Relaxed structures: Cd6P3As

In Cd6P3As, every Cd atom was replaced by Mg or Cu. Each began in the structure of Cd6P3As, and the atoms and the lattice relaxed within its symmetry.

Cd6P3As (R-3m), unstable to distortion according to a learned potential, relaxed in PBEsol (GPAW):
{"group": "R-3m", "cell": {"a": 8.824, "c": 10.49}, "sites": [["As", "3b", 0, 0, 0.5], ["Cd", "18h", 0.0088, 0.5044, 0.7549], ["P", "9d", 0, 0.5, 0.5]]}

Cu6P3As (R-3m), unstable to distortion according to a learned potential, relaxed in PBEsol (GPAW) (doubtful):
{"group": "R-3m", "cell": {"a": 7.661, "c": 9.171}, "sites": [["As", "3b", 0, 0, 0.5], ["Cu", "18h", 0.0128, 0.5064, 0.752], ["P", "9d", 0, 0.5, 0.5]]}
